Relaxed structures: Mg2Cd2HgS5

In Mg2Cd2HgS5, one Mg atom in 6 (site 2 of 2) was replaced by Al, Cu or Au. All runs used one cell of 30 atoms, in which the atoms and the lattice relaxed.

Mg2Cd2HgS5 (P1), relaxed in r2SCAN:
30
Lattice="-1.573 -4.1098 5.56 1.5726 -8.2197 -5.5602 9.084 2.0553 5.5714" pbc="T T T"
Cd 2.751 -6.165 -2.212
Hg 6.703 -6.164 -1.131
S 2.346 -8.22 -0.767
S 2.346 -4.11 -0.767
Mg 0.022 -8.22 0.023
Mg 0.022 -4.11 0.023
Mg 0.022 0 0.023
S 6.233 -8.219 0.333
S 6.233 -4.109 0.333
Mg 3.918 -8.22 1.116
Mg 3.919 -4.11 1.116
S -0.361 -10.275 1.312
S -0.361 -6.165 1.312
S -0.361 -2.055 1.312
Cd 7.917 -8.219 2.228
Cd 7.918 -4.109 2.228
S 3.549 -10.275 2.409
S 3.549 -6.165 2.409
S 3.55 -2.055 2.41
Cd 1.178 -6.165 3.348
Cd 1.179 -2.055 3.348
S 7.579 -6.164 3.682
S 7.579 -2.055 3.682
Hg 5.13 -6.164 4.429
Hg 5.13 -2.054 4.429
S 0.773 -4.11 4.793
S 4.661 -4.109 5.893
Mg 2.346 -4.11 6.676
Cd 6.345 -4.109 7.789
S 6.006 -2.054 9.242

Mg2Cd2HgS5 (P1), relaxed in PBEsol:
30
Lattice="-1.5601 -4.0917 5.5139 1.5594 -8.1833 -5.514 9.0335 2.0464 5.5321" pbc="T T T"
Cd 2.733 -6.138 -2.194
Hg 6.658 -6.137 -1.111
S 2.336 -8.183 -0.773
S 2.336 -4.092 -0.773
Mg 0.016 -8.184 0.019
Mg 0.017 -4.092 0.019
Mg 0.017 0 0.019
S 6.215 -8.183 0.329
S 6.215 -4.091 0.329
Mg 3.902 -8.184 1.111
Mg 3.902 -4.092 1.111
S -0.362 -10.229 1.313
S -0.362 -6.138 1.313
S -0.361 -2.046 1.313
Cd 7.873 -8.183 2.22
Cd 7.873 -4.091 2.22
S 3.528 -10.229 2.406
S 3.528 -6.138 2.406
S 3.528 -2.046 2.406
Cd 1.173 -6.138 3.32
Cd 1.174 -2.046 3.32
S 7.52 -6.137 3.644
S 7.521 -2.045 3.644
Hg 5.098 -6.137 4.403
Hg 5.098 -2.045 4.403
S 0.776 -4.092 4.741
S 4.656 -4.091 5.843
Mg 2.342 -4.092 6.625
Cd 6.313 -4.091 7.734
S 5.961 -2.045 9.158

Mg2Cd2HgS5 (P1), relaxed in r2SCAN+D3(BJ):
30
Lattice="-1.5642 -4.0897 5.5283 1.5637 -8.1795 -5.5285 9.04 2.0453 5.5416" pbc="T T T"
Cd 2.737 -6.135 -2.199
Hg 6.67 -6.134 -1.124
S 2.334 -8.18 -0.761
S 2.334 -4.09 -0.761
Mg 0.023 -8.18 0.024
Mg 0.023 -4.09 0.024
Mg 0.023 0 0.024
S 6.2 -8.179 0.333
S 6.2 -4.089 0.333
Mg 3.898 -8.18 1.111
Mg 3.898 -4.09 1.111
S -0.359 -10.225 1.303
S -0.358 -6.135 1.303
S -0.358 -2.045 1.303
Cd 7.878 -8.179 2.216
Cd 7.879 -4.089 2.216
S 3.532 -10.225 2.395
S 3.532 -6.135 2.395
S 3.532 -2.045 2.395
Cd 1.173 -6.135 3.329
Cd 1.173 -2.045 3.329
S 7.544 -6.134 3.664
S 7.544 -2.044 3.664
Hg 5.106 -6.134 4.404
Hg 5.107 -2.044 4.404
S 0.77 -4.09 4.767
S 4.636 -4.089 5.861
Mg 2.334 -4.09 6.64
Cd 6.315 -4.089 7.745
S 5.98 -2.044 9.193

Al substituting for Mg (site 2 of 2) in Mg2Cd2HgS5 (P1), 1 in 6, relaxed in r2SCAN:
30
Lattice="-1.586 -4.1109 5.5892 1.5795 -8.2081 -5.5808 9.0697 2.0541 5.5742" pbc="T T T"
Cd 2.764 -6.099 -2.229
Hg 6.733 -6.127 -1.104
S 2.464 -8.188 -0.699
S 2.331 -4.101 -0.747
Mg 0 -4.089 0.043
Mg 0.034 -0.009 0.009
Mg 0.064 -8.221 0.058
S 6.04 -8.226 0.377
S 6.208 -4.107 0.39
Al 3.896 -8.204 1.104
Mg 3.9 -4.134 1.131
S -0.349 -10.278 1.331
S -0.355 -6.165 1.311
Cd 7.834 -8.222 2.228
S 3.528 -10.118 2.307
S 3.554 -6.315 2.349
Cd 7.918 -4.084 2.258
S 3.498 -2.029 2.369
Cd 1.154 -2.071 3.338
Cd 1.164 -6.199 3.35
S 7.651 -6.163 3.694
S 7.567 -2.024 3.699
Hg 5.097 -2.083 4.397
Hg 5.216 -6.198 4.518
S 0.772 -4.123 4.778
S 4.631 -4.103 5.901
Mg 2.329 -4.077 6.665
S 8.656 0.02 6.901
Cd 6.32 -4.116 7.788
S 6.006 -2.073 9.259

Al substituting for Mg (site 2 of 2) in Mg2Cd2HgS5 (P1), 1 in 6, relaxed in PBEsol:
30
Lattice="-1.5704 -4.0963 5.5353 1.5637 -8.1815 -5.529 9.0127 2.0483 5.5307" pbc="T T T"
Cd 2.748 -6.079 -2.206
Hg 6.666 -6.098 -1.086
S 2.321 -4.088 -0.75
S 2.452 -8.161 -0.709
Mg -0.006 -4.075 0.041
Mg 0.023 -0.012 0.005
Mg 0.057 -8.195 0.054
S 6.032 -8.188 0.355
S 6.191 -4.089 0.381
Al 3.884 -8.174 1.094
Mg 3.885 -4.118 1.127
S -0.347 -10.247 1.329
S -0.357 -6.144 1.309
Cd 7.782 -8.195 2.222
S 3.522 -10.086 2.31
S 3.539 -6.289 2.349
Cd 7.871 -4.071 2.252
S 3.481 -2.023 2.363
Cd 1.159 -6.178 3.319
Cd 1.151 -2.064 3.309
S 7.576 -6.142 3.656
S 7.498 -2.019 3.661
Hg 5.056 -2.072 4.372
Hg 5.164 -6.174 4.468
S 0.773 -4.111 4.72
S 4.625 -4.095 5.837
Mg 2.326 -4.064 6.605
S 8.597 0.021 6.859
Cd 6.283 -4.104 7.726
S 5.938 -2.069 9.168

Al substituting for Mg (site 2 of 2) in Mg2Cd2HgS5 (P1), 1 in 6, relaxed in r2SCAN+D3(BJ):
30
Lattice="-1.5782 -4.0902 5.5594 1.5714 -8.1636 -5.5489 9.023 2.0426 5.5428" pbc="T T T"
Cd 2.745 -6.067 -2.213
Hg 6.7 -6.1 -1.103
S 2.448 -8.144 -0.695
S 2.318 -4.079 -0.737
Mg 0 -4.067 0.047
Mg 0.064 -8.179 0.059
S 6.009 -8.187 0.374
S 6.172 -4.086 0.387
Al 3.874 -8.163 1.101
Mg 3.879 -4.111 1.132
S -0.349 -10.224 1.324
S -0.35 -6.133 1.304
Cd 7.792 -8.178 2.213
Cd 7.875 -4.061 2.242
S 3.505 -10.068 2.298
S 3.538 -6.279 2.341
S 3.479 -2.017 2.358
Cd 1.159 -6.166 3.336
Cd 1.143 -2.058 3.321
S 7.613 -6.13 3.673
S 7.53 -2.012 3.681
Hg 5.073 -2.07 4.371
Hg 5.189 -6.168 4.489
S 0.771 -4.101 4.755
Mg -1.542 -4.098 5.568
S 4.605 -4.082 5.866
Mg 2.317 -4.055 6.634
S 8.61 0.022 6.861
Cd 6.289 -4.095 7.742
S 5.982 -2.063 9.206

Cu substituting for Mg (site 2 of 2) in Mg2Cd2HgS5 (P1), 1 in 6, spin-polarized, relaxed in r2SCAN:
30
Lattice="-1.5373 -4.1141 5.4636 1.5281 -8.2142 -5.4551 9.1237 2.0578 5.5444" pbc="T T T"
Cd 2.784 -6.179 -2.143
Hg 6.601 -6.187 -1.083
S 2.356 -4.098 -0.747
S 2.393 -8.194 -0.628
Mg 0.042 -8.221 0.046
Mg 0.029 -4.093 0.025
Mg 0.019 -0.016 0.022
S 6.251 -4.091 0.362
S 6.109 -8.187 0.475
Cu 3.913 -8.226 1.122
Mg 3.94 -4.094 1.115
S -0.336 -10.285 1.315
S -0.359 -6.155 1.286
S -0.357 -2.053 1.328
S 3.596 -10.204 2.305
Cd 7.902 -8.227 2.272
S 3.614 -6.244 2.272
Cd 7.934 -4.09 2.255
S 3.563 -2.045 2.421
Cd 1.25 -6.19 3.249
Cd 1.196 -2.027 3.361
S 7.624 -6.152 3.695
S 7.57 -2.034 3.706
Hg 5.14 -6.183 4.3
Hg 5.117 -2.005 4.465
S 0.812 -4.145 4.706
S 4.701 -4.141 5.807
Mg 2.389 -4.117 6.575
Cd 6.383 -4.113 7.702
S 6.025 -2.076 9.163

Cu substituting for Mg (site 2 of 2) in Mg2Cd2HgS5 (P1), 1 in 6, spin-polarized, relaxed in PBEsol (doubtful):
30
Lattice="-1.5428 -4.0493 5.4595 1.5498 -8.1458 -5.4924 8.996 2.0423 5.5078" pbc="T T T"
Mg 1.558 -8.144 -5.485
Cd 2.782 -6.112 -2.174
Hg 6.546 -6.134 -1.132
S 2.343 -4.074 -0.763
S 2.437 -8.125 -0.691
Mg 0.087 -8.126 0.009
Mg 0.027 -4.05 0.015
S 6.202 -4.078 0.326
S 6.016 -8.12 0.362
Cu 3.87 -8.147 1.079
Mg 3.898 -4.096 1.121
S -0.323 -10.165 1.298
S -0.342 -6.094 1.293
Cd 7.778 -8.121 2.162
Cd 7.853 -4.056 2.213
S 3.555 -10.049 2.275
S 3.558 -6.228 2.295
S 3.516 -2.022 2.386
Cd 1.238 -6.103 3.259
Cd 1.168 -1.984 3.315
S 7.516 -6.1 3.632
S 7.47 -2.021 3.641
Hg 5.059 -6.098 4.296
Hg 5.05 -1.965 4.414
S 0.781 -4.066 4.676
S 4.651 -4.069 5.774
Mg 2.343 -4.022 6.551
S 8.606 0.021 6.824
Cd 6.299 -4.047 7.667
S 5.895 -2.017 9.095

Cu substituting for Mg (site 2 of 2) in Mg2Cd2HgS5 (P1), 1 in 6, spin-polarized, relaxed in r2SCAN+D3(BJ):
30
Lattice="-1.5298 -4.0951 5.4278 1.5255 -8.1774 -5.4189 9.0816 2.0446 5.506" pbc="T T T"
Cd 2.778 -6.154 -2.127
Hg 6.574 -6.168 -1.074
S 2.348 -4.079 -0.742
S 2.383 -8.156 -0.617
Mg 0.034 -4.073 0.026
Mg 0.019 -0.016 0.021
Mg 0.043 -8.184 0.05
S 6.222 -4.075 0.356
S 6.084 -8.154 0.471
Cu 3.897 -8.191 1.121
Mg 3.923 -4.074 1.109
S -0.33 -10.239 1.306
S -0.357 -6.125 1.275
S -0.352 -2.043 1.319
Cd 7.9 -4.076 2.237
S 3.582 -10.16 2.286
Cd 7.873 -8.195 2.252
S 3.595 -6.215 2.251
S 3.549 -2.036 2.406
Cd 1.248 -6.159 3.227
Cd 1.193 -2.015 3.343
S 7.593 -6.129 3.67
S 7.541 -2.03 3.68
Hg 5.119 -6.159 4.266
Hg 5.102 -1.995 4.438
S 0.807 -4.126 4.676
S 4.677 -4.127 5.764
Mg 2.378 -4.1 6.532
Cd 6.354 -4.098 7.647
S 5.996 -2.069 9.102

Au substituting for Mg (site 2 of 2) in Mg2Cd2HgS5 (P1), 1 in 6, relaxed in r2SCAN:
30
Lattice="-1.5643 -4.1482 5.4749 1.5575 -8.2994 -5.4792 9.1281 2.0814 5.5181" pbc="T T T"
Cd 2.752 -6.266 -2.148
Hg 6.731 -6.304 -1.05
S 2.362 -4.131 -0.812
S 2.355 -8.304 -0.68
Mg 0.024 -8.306 0.029
Mg 0.038 -4.129 -0.007
Mg 0.027 -0.002 0.023
S 6.28 -4.132 0.268
S 6.151 -8.288 0.423
Mg 3.968 -4.074 1.027
S -0.359 -10.382 1.294
S -0.334 -2.073 1.294
Au 3.706 -8.34 1.518
Cd 7.955 -8.306 2.184
Cd 7.934 -4.124 2.196
S 3.575 -6.107 2.335
S 3.571 -10.53 2.39
S 3.585 -2.081 2.392
Cd 1.182 -6.206 3.235
Cd 1.216 -2.039 3.338
S 7.65 -6.217 3.612
S 7.599 -2.054 3.632
Hg 5.213 -6.202 4.317
Hg 5.157 -1.976 4.447
S 0.781 -4.153 4.69
S 4.71 -4.143 5.767
Mg 2.395 -4.234 6.514
S 8.752 -4.125 6.757
Cd 6.378 -4.136 7.677
S 6.044 -2.071 9.119

Au substituting for Mg (site 2 of 2) in Mg2Cd2HgS5 (P1), 1 in 6, relaxed in PBEsol:
30
Lattice="-1.5419 -4.1211 5.4263 1.537 -8.249 -5.433 9.0888 2.0682 5.4954" pbc="T T T"
Cd 2.739 -6.214 -2.141
Hg 6.667 -6.25 -1.037
S 2.359 -4.109 -0.8
S 2.334 -8.245 -0.698
Mg 0.011 -8.247 0.021
Mg 0.037 -4.106 -0.007
Mg 0.021 -0.003 0.021
S 6.258 -4.11 0.291
S 6.138 -8.239 0.435
Mg 3.947 -4.063 1.055
S -0.356 -10.313 1.29
Au 3.768 -8.294 1.348
S -0.339 -2.062 1.297
Cd 7.914 -8.25 2.202
Cd 7.896 -4.102 2.202
S 3.569 -6.114 2.33
S 3.564 -10.418 2.382
S 3.563 -2.066 2.412
Cd 1.201 -6.172 3.217
Cd 1.202 -2.031 3.311
S 7.583 -6.175 3.598
S 7.552 -2.045 3.617
Hg 5.159 -6.163 4.301
Hg 5.137 -1.985 4.428
S 0.798 -4.129 4.651
S 4.713 -4.117 5.747
Mg 2.397 -4.192 6.491
S 8.721 -4.098 6.749
Cd 6.366 -4.108 7.643
S 6.01 -2.057 9.058

Au substituting for Mg (site 2 of 2) in Mg2Cd2HgS5 (P1), 1 in 6, relaxed in r2SCAN+D3(BJ):
30
Lattice="-1.5514 -4.1301 5.4365 1.5449 -8.2642 -5.4415 9.0859 2.0727 5.489" pbc="T T T"
Cd 2.737 -6.24 -2.132
Hg 6.689 -6.28 -1.038
S 2.35 -4.112 -0.808
S 2.345 -8.267 -0.669
Mg 0.024 -8.271 0.029
Mg 0.04 -4.11 -0.008
Mg 0.025 -0.002 0.026
S 6.248 -4.113 0.268
S 6.11 -8.252 0.435
Mg 3.948 -4.054 1.019
S -0.355 -10.336 1.282
S -0.329 -2.066 1.284
Au 3.694 -8.303 1.517
Cd 7.917 -8.274 2.177
Cd 7.893 -4.104 2.186
S 3.563 -6.077 2.319
S 3.557 -10.492 2.374
S 3.568 -2.074 2.38
Cd 1.18 -6.178 3.21
Cd 1.21 -2.028 3.32
S 7.62 -6.19 3.593
S 7.561 -2.044 3.616
Hg 5.194 -6.172 4.288
Hg 5.132 -1.964 4.424
S 0.778 -4.136 4.658
S 4.689 -4.124 5.731
Mg 2.387 -4.222 6.469
S 8.712 -4.106 6.713
Cd 6.351 -4.116 7.631
S 6.019 -2.063 9.068
